Tetragonal BeMg3Te4 from first principles

BeMg3Te4 was modelled from BeZn3S4 (I-42m) by replacing Zn by Mg, then replacing S by Te.

We optimised the atoms and lattice with plane-wave r2SCAN in our DFT code, keeping the symmetry. We then ran G0W0@r2SCAN (VASP) and the hybrid B3LYP+SOC (our DFT code) on the result. For comparison we relaxed it with PBEsol (our DFT code).

Computing times, on virtual CPUs of a shared AMD EPYC server
Method | k-points | One run
r2SCAN (our DFT code) | 6×6×6 | 68 s on 1 CPU
PBEsol (our DFT code) | 6×6×6 | 35 s on 1 CPU
TASK (GPAW) | 6×6×6 | not given
MS-B86bl (VASP) | 6×6×6 | not given
HSE06 (VASP) | 3×3×3 | not given
B3LYP+SOC (our DFT code) | 3×3×3 | 1.9 min on 4 CPUs
G0W0@r2SCAN (VASP) | 4×4×4 | not given
evGW0@r2SCAN (VASP) | 3×3×3 | not given
G0W0+BSE (VASP) | 6×6×6 | not given
One run is the wall time to compute the 8-atom cell from scratch, at fixed geometry with those k-points, plus any analysis of its bands, orbitals and charges, which differs between methods. The time of a method with +BSE in its name includes its semilocal bands and screening, but not the run whose gap it borrows.

The G0W0@r2SCAN gap is rough, as its basis and k-mesh aren't fully converged. B3LYP is a global hybrid with parameters that were fitted to molecules.

Tetragonal, I-42m (No. 121), with a = 6.278 Å, c = 12.461 Å
Be 2b (0, 0, 1/2)
Te 8i (0.272, 0.272, 0.1159)
Mg 2a (0, 0, 0), 4d (0, 1/2, 1/4)

Mg has 4 Te at 2.79 to 2.82 Å; Be has 4 Te at 2.48 Å.

At 0 K, r2SCAN finds no imaginary vibration at the zone centre.

Band gap (eV): r2SCAN gives 2.90, G0W0@r2SCAN gives 3.62, PBEsol gives 2.38, B3LYP+SOC gives 3.48
Formation energy (eV/atom): r2SCAN gives −0.882, PBEsol gives −0.682
Volume per atom (Å³): r2SCAN gives 30.69, PBEsol gives 30.16
Mean static permittivity: r2SCAN gives 7.8, PBEsol gives 8.4
Bulk modulus (GPa): PBEsol gives 41
Harmonic-mean electron mass (m_e): r2SCAN gives 0.392, PBEsol gives 0.408

In r2SCAN the gap is direct; the valence edge is mainly Te p. The self-consistent evGW0@r2SCAN in the program VASP gives a band gap of 3.75 eV. Local-orbital PBEsol in the program GPAW disagrees on the harmonic-mean electron mass, giving 0.157 m_e. LDA in the program VASP disagrees on the harmonic-mean electron mass, giving 0.165 m_e. Excitons were added by the Bethe-Salpeter equation (G0W0+BSE, in VASP), on r2SCAN bands moved rigidly to the gap of G0W0@r2SCAN. The equation's k-mesh and limited bands can put its refractive index 5% off, or 10% near the absorption edge. Too narrow a borrowed gap puts the excitons too low by as much, and an index too high. In G0W0+BSE, the mean refractive index at 589 nm is 2.60.